Relaxed structures: HfTaS2Se2

In a sheet of HfTaS2Se2, a fraction x of the Se atoms was replaced by Te. Every composition used one cell of 12 atoms with 4 of these sites, and the atoms and the in-plane lattice relaxed.

A sheet of Hf2Ta2S4TeSe3, relaxed in r2SCAN (VASP):
12
Lattice="0 -7.1647 0 6.2324 3.5823 0 0 0 16.3462" pbc="T T F"
Te 5.229 1.791 6.291
Se 5.211 -1.791 6.567
S 2.036 -3.583 6.775
S 2.036 0 6.775
Ta 0.007 -7.136 8.186
Hf 3.089 -5.373 8.218
Ta 0.007 -3.611 8.186
Hf 3.11 -1.791 8.209
S 4.219 -3.582 9.613
S 4.219 0 9.613
Se 1.011 -5.373 9.839
Se 0.987 -1.791 9.808

A sheet of Hf2Ta2S4TeSe3, relaxed in PBEsol (GPAW):
12
Lattice="0 -7.03 0 6.1175 3.515 0 0 0 16.3462" pbc="T T F"
Te 5.135 1.758 6.278
Se 5.122 -1.758 6.54
S 1.998 -3.514 6.736
S 1.998 -0.001 6.736
Ta 0.009 -7.005 8.192
Hf 3.035 -5.273 8.214
Ta 0.009 -3.54 8.192
Hf 3.056 -1.758 8.202
S 4.14 -3.515 9.648
S 4.14 0 9.648
Se 0.964 -1.758 9.833
Se 0.983 -5.273 9.857

A sheet of HfTaS2TeSe, relaxed in r2SCAN (VASP):
12
Lattice="0 -7.2155 0 6.2661 3.6078 0 0 0 16.3834" pbc="T T F"
Te 5.254 1.804 6.28
Se 5.261 -1.804 6.585
S 2.037 -3.607 6.788
S 2.037 -0.001 6.788
Ta 0 -3.608 8.192
Hf 3.133 -1.804 8.192
Ta 0 0 8.192
Hf 3.133 1.804 8.192
S 4.229 -3.607 9.595
S 4.229 -0.001 9.595
Se 1.005 -1.804 9.798
Te 1.012 -5.412 10.104

A sheet of HfTaS2TeSe, relaxed in PBEsol (GPAW):
12
Lattice="0 -7.0553 0 6.1448 3.5277 0 0 0 16.3834" pbc="T T F"
Te 5.155 1.764 6.27
Se 5.162 -1.764 6.552
S 1.997 -3.526 6.745
S 1.997 -0.002 6.745
Ta 0 -3.528 8.192
Hf 3.072 -1.764 8.192
Ta 0 0 8.192
Hf 3.072 1.764 8.192
S 4.147 -3.526 9.638
S 4.147 -0.002 9.638
Se 0.983 -1.764 9.831
Te 0.99 -5.291 10.114

A sheet of Hf2Ta2S4Te3Se, relaxed in r2SCAN (VASP):
12
Lattice="0 -7.2474 0 6.3109 3.6237 0 0 0 16.4207" pbc="T T F"
Te 5.269 1.812 6.326
Te 5.322 -1.812 6.352
S 2.059 -3.621 6.841
S 2.059 -0.003 6.841
Ta 0.008 -3.587 8.234
Hf 3.12 -1.812 8.247
Ta 0.008 -0.037 8.234
Hf 3.156 1.812 8.239
S 4.265 -3.623 9.615
S 4.265 -0.001 9.615
Se 1.031 -1.812 9.853
Te 0.993 -5.436 10.127

A sheet of Hf2Ta2S4Te3Se, relaxed in PBEsol (GPAW):
12
Lattice="0 -7.0437 0 6.1914 3.5218 0 0 0 16.4207" pbc="T T F"
Te 5.211 -1.761 6.322
Te 5.176 1.761 6.306
S 2.016 -3.52 6.79
S 2.016 -0.002 6.79
Ta 0.012 -3.497 8.239
Hf 3.064 -1.761 8.246
Ta 0.012 -0.025 8.239
Hf 3.098 1.761 8.234
S 4.186 -3.52 9.664
S 4.186 -0.002 9.664
Se 1.002 -1.761 9.884
Te 0.979 -5.283 10.145

A sheet of HfTaS2Te2, relaxed in r2SCAN (VASP):
12
Lattice="0 -7.2928 0 6.3445 3.6464 0 0 0 16.4579" pbc="T T F"
Te 5.329 -1.823 6.339
Te 5.329 1.823 6.339
S 2.063 -3.646 6.858
S 2.063 0 6.858
Ta 0 -3.646 8.229
Hf 3.172 -1.823 8.229
Ta 0 0 8.229
Hf 3.172 1.823 8.229
S 4.281 -3.646 9.599
S 4.281 0 9.599
Te 1.016 -5.47 10.119
Te 1.016 -1.823 10.119

A sheet of HfTaS2Te2, relaxed in PBEsol (GPAW):
12
Lattice="0 -7.034 0 6.2312 3.517 0 0 0 16.4579" pbc="T T F"
Te 5.231 -1.758 6.308
Te 5.231 1.758 6.308
S 2.02 -3.517 6.8
S 2.02 0 6.8
Ta 0 -3.517 8.229
Hf 3.116 -1.758 8.229
Ta 0 0 8.229
Hf 3.116 1.758 8.229
S 4.211 -3.517 9.658
S 4.211 0 9.658
Te 1 -5.275 10.149
Te 1 -1.758 10.149
